Relaxed structures: BaNb5O8

Biaxial strain was applied to BaNb5O8 in the (001) plane. Positive strain is tensile. Indices refer to the conventional cell of the ordered crystal (P4/m). The atoms and the rest of the lattice relaxed, so that the only stress is the imposed one.

BaNb5O8 (P4/m), relaxed in r2SCAN:
{"group": "P4/m", "cell": {"a": 6.623, "c": 4.119}, "sites": [["Ba", "1a", 0, 0, 0], ["Nb", "1c", 0.5, 0.5, 0], ["Nb", "4k", 0.2119, 0.4006, 0.5], ["O", "4j", 0.2043, 0.3863, 0], ["O", "4k", 0.099, 0.6981, 0.5]]}

BaNb5O8 (P4/m), relaxed in PBEsol:
{"group": "P4/m", "cell": {"a": 6.574, "c": 4.1}, "sites": [["Ba", "1a", 0, 0, 0], ["Nb", "1c", 0.5, 0.5, 0], ["Nb", "4k", 0.2098, 0.4009, 0.5], ["O", "4j", 0.203, 0.387, 0], ["O", "4k", 0.0994, 0.7007, 0.5]]}

BaNb5O8 (P4/m), relaxed in HSE06:
{"group": "P4/m", "cell": {"a": 6.597, "c": 4.097}, "sites": [["Ba", "1a", 0, 0, 0], ["Nb", "1c", 0.5, 0.5, 0], ["Nb", "4k", 0.2121, 0.4006, 0.5], ["O", "4j", 0.205, 0.3859, 0], ["O", "4k", 0.0992, 0.6973, 0.5]]}

BaNb5O8 (P4/m), -0.75% biaxial strain in the (001) plane, relaxed in r2SCAN:
{"group": "P4/m", "cell": {"a": 6.573, "c": 4.128}, "sites": [["Ba", "1a", 0, 0, 0], ["Nb", "1c", 0.5, 0.5, 0], ["Nb", "4k", 0.2112, 0.4006, 0.5], ["O", "4j", 0.2024, 0.3866, 0], ["O", "4k", 0.0987, 0.7002, 0.5]]}

BaNb5O8 (P4/m), -0.75% biaxial strain in the (001) plane, relaxed in PBEsol:
{"group": "P4/m", "cell": {"a": 6.525, "c": 4.109}, "sites": [["Ba", "1a", 0, 0, 0], ["Nb", "1c", 0.5, 0.5, 0], ["Nb", "4k", 0.209, 0.4011, 0.5], ["O", "4j", 0.201, 0.3875, 0], ["O", "4k", 0.0991, 0.7029, 0.5]]}

BaNb5O8 (P4/m), -0.75% biaxial strain in the (001) plane, relaxed in HSE06:
{"group": "P4/m", "cell": {"a": 6.548, "c": 4.106}, "sites": [["Ba", "1a", 0, 0, 0], ["Nb", "1c", 0.5, 0.5, 0], ["Nb", "4k", 0.2113, 0.4006, 0.5], ["O", "4j", 0.2031, 0.3862, 0], ["O", "4k", 0.0988, 0.6994, 0.5]]}

BaNb5O8 (P4/m), +0.75% biaxial strain in the (001) plane, relaxed in r2SCAN:
{"group": "P4/m", "cell": {"a": 6.672, "c": 4.11}, "sites": [["Ba", "1a", 0, 0, 0], ["Nb", "1c", 0.5, 0.5, 0], ["Nb", "4k", 0.2125, 0.4008, 0.5], ["O", "4j", 0.2061, 0.3861, 0], ["O", "4k", 0.0995, 0.6961, 0.5]]}

BaNb5O8 (P4/m), +0.75% biaxial strain in the (001) plane, relaxed in PBEsol:
{"group": "P4/m", "cell": {"a": 6.623, "c": 4.092}, "sites": [["Ba", "1a", 0, 0, 0], ["Nb", "1c", 0.5, 0.5, 0], ["Nb", "4k", 0.2106, 0.4008, 0.5], ["O", "4j", 0.2049, 0.3866, 0], ["O", "4k", 0.0997, 0.6985, 0.5]]}

BaNb5O8 (P4/m), +0.75% biaxial strain in the (001) plane, relaxed in HSE06:
{"group": "P4/m", "cell": {"a": 6.647, "c": 4.088}, "sites": [["Ba", "1a", 0, 0, 0], ["Nb", "1c", 0.5, 0.5, 0], ["Nb", "4k", 0.2128, 0.4008, 0.5], ["O", "4j", 0.2069, 0.3857, 0], ["O", "4k", 0.0995, 0.6952, 0.5]]}

BaNb5O8 (P4/m), +1.5% biaxial strain in the (001) plane, relaxed in r2SCAN:
{"group": "P4/m", "cell": {"a": 6.722, "c": 4.102}, "sites": [["Ba", "1a", 0, 0, 0], ["Nb", "1c", 0.5, 0.5, 0], ["Nb", "4k", 0.2132, 0.4013, 0.5], ["O", "4j", 0.208, 0.386, 0], ["O", "4k", 0.0999, 0.6941, 0.5]]}

BaNb5O8 (P4/m), +1.5% biaxial strain in the (001) plane, relaxed in PBEsol:
{"group": "P4/m", "cell": {"a": 6.673, "c": 4.084}, "sites": [["Ba", "1a", 0, 0, 0], ["Nb", "1c", 0.5, 0.5, 0], ["Nb", "4k", 0.2113, 0.401, 0.5], ["O", "4j", 0.2068, 0.3863, 0], ["O", "4k", 0.1001, 0.6963, 0.5]]}

BaNb5O8 (P4/m), +1.5% biaxial strain in the (001) plane, relaxed in HSE06:
{"group": "P4/m", "cell": {"a": 6.696, "c": 4.08}, "sites": [["Ba", "1a", 0, 0, 0], ["Nb", "1c", 0.5, 0.5, 0], ["Nb", "4k", 0.2136, 0.4013, 0.5], ["O", "4j", 0.2088, 0.3857, 0], ["O", "4k", 0.1, 0.6932, 0.5]]}

BaNb5O8 (P4/m), +1.5% biaxial strain in the (001) plane, other dimensions held, relaxed in r2SCAN:
{"group": "P4/m", "cell": {"a": 6.722, "c": 4.119}, "sites": [["Ba", "1a", 0, 0, 0], ["Nb", "1c", 0.5, 0.5, 0], ["Nb", "4k", 0.2134, 0.4011, 0.5], ["O", "4j", 0.2082, 0.3859, 0], ["O", "4k", 0.0999, 0.6939, 0.5]]}

BaNb5O8 (P4/m), +1.5% biaxial strain in the (001) plane, other dimensions held, relaxed in PBEsol:
{"group": "P4/m", "cell": {"a": 6.673, "c": 4.1}, "sites": [["Ba", "1a", 0, 0, 0], ["Nb", "1c", 0.5, 0.5, 0], ["Nb", "4k", 0.2116, 0.4008, 0.5], ["O", "4j", 0.207, 0.3862, 0], ["O", "4k", 0.1001, 0.6961, 0.5]]}

BaNb5O8 (P4/m), +1.5% biaxial strain in the (001) plane, other dimensions held, relaxed in HSE06:
{"group": "P4/m", "cell": {"a": 6.696, "c": 4.097}, "sites": [["Ba", "1a", 0, 0, 0], ["Nb", "1c", 0.5, 0.5, 0], ["Nb", "4k", 0.2138, 0.4011, 0.5], ["O", "4j", 0.209, 0.3855, 0], ["O", "4k", 0.1, 0.6929, 0.5]]}
